Orthorhombic Sr3Fe4Pb4 from first principles

The starting structure is that of Nd3Cu4Sn4 (Immm), with Cu replaced by Fe, Nd replaced by Sr, and Sn replaced by Pb.

Method
VASP relaxed the atoms and the lattice in PBE, with PBE PAW potentials (Fe_pv, Sr_sv, Pb_d), a 520 eV cutoff, Gaussian smearing of 0.1 eV and 5×5×5 k-points along the computed cell's own vectors. The spins are collinear and spin–orbit coupling is left out, so no moment has an orbital part. An atom's moment is the part within a sphere round it, so the atoms' moments needn't add up to the cell's. In a test, such moments on V to Ni lay typically 0.2 to 0.4 μB from measured ordered moments. In a test, a search of spin orders like the one below ended with antiparallel spins for three in four known antiferromagnets, and with parallel ones for seven in eight ferromagnets.

Computing times, on virtual CPUs of a shared server
Method | k-points | Work | Runs | Total CPU time
PBE (VASP) | 5×5×5 | 1 cell of 11 atoms, relaxed | 6 | 13 h
A total includes any relaxation, mostly from another method's geometry, and further runs for band edges, spin states, other properties or references, whose cells and meshes can differ.

The PBE formation energy is against the pure elements, each relaxed by the same method, and has no fitted corrections. In a test on known compounds, such values lay typically 0.05 eV per atom from measured enthalpies, and over 0.18 in one case of ten.

Structure
The crystal is orthorhombic (Immm). Its 11-atom cell in extended XYZ format, in Å:
11
Lattice="-5.0105 0 0 0 7.2728 0 2.5053 -3.6364 -7.7444" pbc="T T T"
Fe -2.505 2.51 -2.618
Fe -2.505 4.762 -2.618
Fe 0 -1.126 -5.127
Fe 0 1.126 -5.127
Sr 0 3.636 0
Sr 0 0 -1.98
Sr -2.505 3.636 -5.764
Pb -2.505 1.545 0
Pb -2.505 5.728 0
Pb 0 3.636 -3.453
Pb -2.505 0 -4.291

Spin moments in μB, in the same order of atoms:
PBE: 2.77 2.77 2.77 2.77 0.00 0.01 0.01 0.00 0.00 −0.03 −0.03

Results
Net spin moment of the 11-atom cell: PBE gives 11.51 μB
Formation energy: PBE gives 0.093 eV/atom
Volume: PBE gives 25.66 Å³ per atom

In PBE the state given has parallel spins, and no gap or one of under 0.1 eV. Its spins started with sizes of 3 μB on Fe. The crystal was first relaxed from a start with parallel spins, and two other patterns of signs were then tried at that geometry. The first state is the one given. The nearest other had antiparallel spins that cancel, and lay 10 meV per atom of Fe above it. An order that wasn't tried may lie lower. The relaxation kept the symmetry of the atoms and their starting spins. Any distortions of under 0.02 Å were then averaged out.

As the formation energy is positive, the crystal is unstable against its elements in this method.